Relaxed structures: ZnIn2O4

One point defect at a time was put into ZnIn2O4: In vacancy; Zn-on-In antisite; Cu interstitial. The perfect cell has 28 atoms. Its lattice was held, and the atoms relaxed.

ZnIn2O4 (Fd-3m), relaxed in PBE (VASP):
{"group": "Fd-3m", "origin": 2, "cell": {"a": 9.054}, "sites": [["In", "16c", 0, 0, 0], ["O", "32e", 0.0062, 0.0062, 0.2438], ["Zn", "8b", 0.125, 0.125, 0.625]]}

A neutral In vacancy in ZnIn2O4 (Fd-3m), 28-atom cell, spin-polarized, relaxed in PBE (VASP):
{"group": "P2/m", "cell": {"a": 6.402, "b": 6.402, "c": 9.054, "beta": 90.0}, "sites": [["In", "1b", 0, 0.5, 0], ["In", "1e", 0.5, 0.5, 0], ["In", "1g", 0.5, 0, 0.5], ["In", "4o", 0.2329, 0.2472, 0.2579], ["O", "2m", 0.0027, 0, 0.24], ["O", "2m", 0.4764, 0, 0.2557], ["O", "2n", 0.0011, 0.5, 0.2453], ["O", "2n", 0.4739, 0.5, 0.2404], ["O", "4o", 0.2498, 0.2628, 0.0088], ["O", "4o", 0.2781, 0.2565, 0.4972], ["Zn", "2m", 0.2606, 0, 0.8776], ["Zn", "2n", 0.2655, 0.5, 0.6328]]}

A neutral Zn-on-In antisite in ZnIn2O4 (Fd-3m), 28-atom cell, spin-polarized, relaxed in PBE (VASP):
{"group": "P2/m", "cell": {"a": 6.402, "b": 6.402, "c": 9.054, "beta": 90.0}, "sites": [["In", "1b", 0, 0.5, 0], ["In", "1e", 0.5, 0.5, 0], ["In", "1g", 0.5, 0, 0.5], ["In", "4o", 0.2435, 0.2487, 0.2536], ["O", "2m", 0.0059, 0, 0.2639], ["O", "2m", 0.4832, 0, 0.2563], ["O", "2n", 0.0094, 0.5, 0.2434], ["O", "2n", 0.4839, 0.5, 0.2456], ["O", "4o", 0.2447, 0.2338, 0.4964], ["O", "4o", 0.2494, 0.2611, 0.0073], ["Zn", "1c", 0, 0, 0.5], ["Zn", "2m", 0.2521, 0, 0.8715], ["Zn", "2n", 0.2498, 0.5, 0.6232]]}

A neutral Cu interstitial in ZnIn2O4 (Fd-3m), 28-atom cell, relaxed in PBE (VASP):
29
Lattice="-4.5271 -4.5271 0 -4.5271 4.5271 0 0 0 -9.0542" pbc="T T T"
Zn -4.456 0.01 -8.987
In -7.804 1.175 -7.95
In -5.622 3.357 -7.95
O -3.283 -1.164 -7.879
O -7.939 -1.035 -7.887
O -5.523 -3.451 -7.774
O -5.622 1.175 -7.811
Zn -6.822 -2.152 -6.705
O -3.278 -3.225 -5.777
O -1.222 -1.169 -5.777
In -3.39 -1.057 -5.688
In -5.619 1.172 -5.585
Zn -5.086 -3.888 -5.462
O -5.57 -1.054 -5.525
O -3.393 1.123 -5.525
O -5.698 -3.276 -3.359
O -3.365 -1.082 -3.431
O -5.546 1.099 -3.392
In -5.537 -1.094 -3.293
Cu -8.926 -0.048 -3.31
In -3.353 1.09 -3.293
O -7.65 -1.324 -3.151
Zn -6.727 2.28 -2.24
O -5.601 -1.203 -1.085
O -7.905 1.061 -1.057
O -3.244 1.154 -1.085
O -5.508 3.458 -1.057
In -5.596 -3.378 -0.977
In -7.79 -1.184 -0.971
